Relaxed structures: KNaSr2Cl6

In KNaSr2Cl6, one K atom in 4 was replaced by Rb or Ba. All runs used one cell of 40 atoms, in which the atoms and the lattice relaxed.

KNaSr2Cl6 (R3), relaxed in r2SCAN (our DFT code):
{"group": "R3", "cell": {"a": 7.424, "c": 19.591}, "sites": [["Cl", "9b", 0.0241, 0.3569, 0.7818], ["Cl", "9b", 0.0639, 0.6987, 0.2784], ["K", "3a", 0, 0, 0.0002], ["Na", "3a", 0, 0, 0.5114], ["Sr", "3a", 0, 0, 0.2079], ["Sr", "3a", 0, 0, 0.7137]]}

KNaSr2Cl6 (R3), relaxed in AM05 (SIESTA):
{"group": "R3", "cell": {"a": 7.488, "c": 19.402}, "sites": [["Cl", "9b", 0.031, 0.3599, 0.7819], ["Cl", "9b", 0.0681, 0.7007, 0.2788], ["K", "3a", 0, 0, 0.9968], ["Na", "3a", 0, 0, 0.5094], ["Sr", "3a", 0, 0, 0.21], ["Sr", "3a", 0, 0, 0.7157]]}

Rb substituting for K in KNaSr2Cl6 (R3), 1 in 4, relaxed in r2SCAN (our DFT code):
{"group": "R3", "cell": {"a": 14.904, "c": 19.613}, "sites": [["Cl", "9b", 0.0128, 0.8353, 0.2167], ["Cl", "9b", 0.0133, 0.3344, 0.2185], ["Cl", "9b", 0.0319, 0.1801, 0.7211], ["Cl", "9b", 0.0333, 0.6818, 0.7207], ["Cl", "9b", 0.1409, 0.4586, 0.7215], ["Cl", "9b", 0.1497, 0.0151, 0.3883], ["Cl", "9b", 0.1584, 0.1553, 0.8835], ["Cl", "9b", 0.168, 0.6792, 0.2185], ["K", "9b", 0.1669, 0.833, 0.3338], ["Na", "3a", 0, 0, 0.4884], ["Na", "9b", 0.0012, 0.5001, 0.4884], ["Rb", "3a", 0, 0, 0.0067], ["Sr", "3a", 0, 0, 0.2863], ["Sr", "3a", 0, 0, 0.7934], ["Sr", "9b", 0.0026, 0.501, 0.286], ["Sr", "9b", 0.1676, 0.8321, 0.1258]]}

Rb substituting for K in KNaSr2Cl6 (R3), 1 in 4, relaxed in PBEsol (our DFT code):
{"group": "R3", "cell": {"a": 14.798, "c": 19.412}, "sites": [["Cl", "9b", 0.0146, 0.8367, 0.2168], ["Cl", "9b", 0.0152, 0.3359, 0.2185], ["Cl", "9b", 0.0328, 0.1804, 0.7208], ["Cl", "9b", 0.0341, 0.682, 0.7205], ["Cl", "9b", 0.1408, 0.4585, 0.7212], ["Cl", "9b", 0.1498, 0.0161, 0.3879], ["Cl", "9b", 0.1579, 0.1533, 0.8833], ["Cl", "9b", 0.1663, 0.6795, 0.2185], ["K", "9b", 0.1668, 0.8331, 0.3346], ["Na", "3a", 0, 0, 0.4894], ["Na", "9b", 0.0011, 0.5002, 0.4894], ["Rb", "3a", 0, 0, 0.0066], ["Sr", "3a", 0, 0, 0.2862], ["Sr", "3a", 0, 0, 0.7927], ["Sr", "9b", 0.0024, 0.5009, 0.2859], ["Sr", "9b", 0.1675, 0.8321, 0.1254]]}

Rb substituting for K in KNaSr2Cl6 (R3), 1 in 4, relaxed in AM05 (SIESTA):
{"group": "R3", "cell": {"a": 15.021, "c": 19.447}, "sites": [["Cl", "9b", 0.016, 0.8372, 0.2169], ["Cl", "9b", 0.0165, 0.3361, 0.2185], ["Cl", "9b", 0.0341, 0.1816, 0.7207], ["Cl", "9b", 0.0354, 0.6828, 0.7203], ["Cl", "9b", 0.1409, 0.4578, 0.721], ["Cl", "9b", 0.1487, 0.016, 0.3881], ["Cl", "9b", 0.1569, 0.1519, 0.8831], ["Cl", "9b", 0.1659, 0.6806, 0.2185], ["K", "9b", 0.1668, 0.8328, 0.3371], ["Na", "3a", 0, 0, 0.4906], ["Na", "9b", 0.0008, 0.5002, 0.4904], ["Rb", "3a", 0, 0, 0.0087], ["Sr", "3a", 0, 0, 0.2849], ["Sr", "3a", 0, 0, 0.7909], ["Sr", "9b", 0.0023, 0.5008, 0.2841], ["Sr", "9b", 0.1676, 0.8323, 0.124]]}

Ba substituting for K in KNaSr2Cl6 (R3), 1 in 4, relaxed in r2SCAN (our DFT code):
{"group": "R3", "cell": {"a": 14.986, "c": 19.261}, "sites": [["Ba", "3a", 0, 0, 0.0145], ["Cl", "9b", 0.0131, 0.8204, 0.2222], ["Cl", "9b", 0.0161, 0.3386, 0.2146], ["Cl", "9b", 0.031, 0.1817, 0.7259], ["Cl", "9b", 0.0344, 0.6884, 0.7233], ["Cl", "9b", 0.1395, 0.4617, 0.7142], ["Cl", "9b", 0.1526, 0.0237, 0.3793], ["Cl", "9b", 0.1532, 0.1509, 0.8931], ["Cl", "9b", 0.1723, 0.1576, 0.5512], ["K", "9b", 0.002, 0.4985, 0.0035], ["Na", "3a", 0, 0, 0.478], ["Na", "9b", 0.0004, 0.4991, 0.4931], ["Sr", "3a", 0, 0, 0.2698], ["Sr", "3a", 0, 0, 0.7953], ["Sr", "9b", 0.01, 0.506, 0.2844], ["Sr", "9b", 0.1657, 0.8282, 0.1239]]}

Ba substituting for K in KNaSr2Cl6 (R3), 1 in 4, relaxed in PBEsol (our DFT code):
{"group": "R3", "cell": {"a": 14.89, "c": 19.082}, "sites": [["Ba", "3a", 0, 0, 0.0124], ["Cl", "9b", 0.0153, 0.825, 0.2209], ["Cl", "9b", 0.0179, 0.3401, 0.2147], ["Cl", "9b", 0.0319, 0.1826, 0.7257], ["Cl", "9b", 0.035, 0.688, 0.7229], ["Cl", "9b", 0.1416, 0.4636, 0.7145], ["Cl", "9b", 0.1521, 0.1481, 0.8933], ["Cl", "9b", 0.1523, 0.0234, 0.3798], ["Cl", "9b", 0.1731, 0.6813, 0.2178], ["K", "9b", 0.002, 0.4991, 0.0034], ["Na", "3a", 0, 0, 0.4802], ["Na", "9b", 0.1658, 0.3338, 0.8274], ["Sr", "3a", 0, 0, 0.2723], ["Sr", "3a", 0, 0, 0.7939], ["Sr", "9b", 0.0091, 0.5054, 0.2845], ["Sr", "9b", 0.1659, 0.8285, 0.1234]]}

Ba substituting for K in KNaSr2Cl6 (R3), 1 in 4, relaxed in AM05 (SIESTA):
{"group": "R3", "cell": {"a": 15.128, "c": 18.94}, "sites": [["Ba", "3a", 0, 0, 0.02], ["Cl", "9b", 0.0176, 0.8239, 0.2197], ["Cl", "9b", 0.0202, 0.3428, 0.2142], ["Cl", "9b", 0.033, 0.1831, 0.7267], ["Cl", "9b", 0.0335, 0.6893, 0.7238], ["Cl", "9b", 0.1428, 0.4621, 0.7168], ["Cl", "9b", 0.1504, 0.1483, 0.8961], ["Cl", "9b", 0.1519, 0.0247, 0.3757], ["Cl", "9b", 0.1735, 0.6813, 0.217], ["K", "9b", 0.002, 0.4978, 0.0055], ["Na", "3a", 0, 0, 0.4774], ["Na", "9b", 0.0004, 0.4985, 0.4968], ["Sr", "3a", 0, 0, 0.2632], ["Sr", "3a", 0, 0, 0.7946], ["Sr", "9b", 0.009, 0.5066, 0.2834], ["Sr", "9b", 0.1668, 0.8272, 0.1205]]}
